Relaxed structures: ZrPtP2Cl2

A uniaxial stress strained ZrPtP2Cl2 along [100]. Positive strain is tensile. Indices refer to the conventional cell of the ordered crystal (Pm). The atoms and the rest of the lattice relaxed, so that the only stress is the imposed one.

ZrPtP2Cl2 (Pm), -0.5% uniaxial strain along [100], relaxed in PBE+D3(BJ) (VASP):
{"group": "Pm", "cell": {"a": 4.428, "b": 3.946, "c": 7.143, "beta": 93.11}, "sites": [["Cl", "1a", 0.3839, 0, 0.6212], ["Cl", "1b", 0.8934, 0.5, 0.802], ["P", "1a", 0.7055, 0, 0.1433], ["P", "1b", 0.9214, 0.5, 0.3063], ["Pt", "1b", 0.3954, 0.5, 0.1971], ["Zr", "1a", 0.2003, 0, 0.9301]]}

ZrPtP2Cl2 (Pm), +0.5% uniaxial strain along [100], relaxed in PBE+D3(BJ) (VASP):
{"group": "Pm", "cell": {"a": 4.473, "b": 3.919, "c": 7.121, "beta": 93.09}, "sites": [["Cl", "1a", 0.3859, 0, 0.6221], ["Cl", "1b", 0.8946, 0.5, 0.8009], ["P", "1a", 0.7058, 0, 0.1414], ["P", "1b", 0.92, 0.5, 0.3057], ["Pt", "1b", 0.3931, 0.5, 0.1988], ["Zr", "1a", 0.2005, 0, 0.931]]}

ZrPtP2Cl2 (Pm), +1% uniaxial strain along [100], relaxed in PBE+D3(BJ) (VASP):
{"group": "Pm", "cell": {"a": 4.495, "b": 3.904, "c": 7.111, "beta": 93.05}, "sites": [["Cl", "1a", 0.3871, 0, 0.6225], ["Cl", "1b", 0.8953, 0.5, 0.8004], ["P", "1a", 0.7062, 0, 0.1404], ["P", "1b", 0.919, 0.5, 0.3055], ["Pt", "1b", 0.3916, 0.5, 0.1997], ["Zr", "1a", 0.2008, 0, 0.9315]]}

ZrPtP2Cl2 (Pm), +1% uniaxial strain along [100], other dimensions held, relaxed in PBE+D3(BJ) (VASP):
{"group": "Pm", "cell": {"a": 4.495, "b": 3.933, "c": 7.133, "beta": 93.11}, "sites": [["Cl", "1a", 0.3868, 0, 0.6245], ["Cl", "1b", 0.8966, 0.5, 0.8012], ["P", "1a", 0.704, 0, 0.1404], ["P", "1b", 0.9203, 0.5, 0.3039], ["Pt", "1b", 0.3933, 0.5, 0.1982], ["Zr", "1a", 0.199, 0, 0.9317]]}
